NbMoWAl (P4/mmm)

NbMoWAl was built from TaW2Al (Fm-3m; itself made from TaRu2Al by substitution) by replacing Ta by Nb, then rearranging the Al and Nb atoms into a pattern of space group P4/mmm, then making a 1 + 1 superlattice of W and Mo (001) planes.

Method
We optimised the atoms and lattice with plane-wave r2SCAN in our DFT code, keeping the symmetry. For comparison we relaxed it with the hybrid HSE06 (our DFT code) and PBEsol (our DFT code).

Computing times, on virtual CPUs of a shared AMD EPYC server
Method | k-points | One run
r2SCAN (our DFT code) | 8×8×5 | 44 s on 1 CPU
r2SCAN (VASP) | 8×8×5 | not given
PBEsol (our DFT code) | 8×8×5 | 30 s on 1 CPU
mBEEF (VASP) | 8×8×5 | not given
r2SCAN+SOC (our DFT code) | 8×8×5 | 80 s on 1 CPU
HSE06 (our DFT code) | 8×8×5 | 56 s on 6 CPUs
One run is the wall time to compute the 8-atom cell from scratch, at fixed geometry with those k-points, plus any analysis of its bands, orbitals and charges, which differs between methods.

HSE06 tends to make a metal's bands too wide and its moments too large, so a GGA is often nearer to measurement. The density of states is a broadened average over interpolated bands, and can be 20% or more from the value at the Fermi level itself.

Properties
Formation energy (eV/atom): r2SCAN gives −0.012, HSE06 gives 0.005, PBEsol gives 0.009
Volume per atom (Å³): r2SCAN gives 16.01, HSE06 gives 15.88, PBEsol gives 15.72
Bulk modulus (GPa): HSE06 gives 220, PBEsol gives 218
Density of states within 0.4 eV of E_F (states/eV per atom): r2SCAN gives 0.79, HSE06 gives 0.61, PBEsol gives 0.86

It has no band gap in r2SCAN, and the states at the Fermi level are mainly Mo d and W d. It has none in HSE06 either.

Stability
At 0 K, PBEsol finds no imaginary vibration at the zone centre, though the machine-learned potential PET-MAD-S 1.6 finds it unstable, with imaginary vibration in a supercell of 64 atoms (down to 52i cm⁻¹).

Structure
data_NbMoWAl
_symmetry_space_group_name_H-M 'P4/mmm'
_symmetry_Int_Tables_number 123
_cell_length_a 4.327
_cell_length_b 4.327
_cell_length_c 6.842
_cell_angle_alpha 90
_cell_angle_beta 90
_cell_angle_gamma 90
loop_
_atom_site_label
_atom_site_fract_x
_atom_site_fract_y
_atom_site_fract_z
Al1 0 0 0.2497
Nb1 0.5 0.5 0.2486
Mo1 0 0.5 0
W1 0 0.5 0.5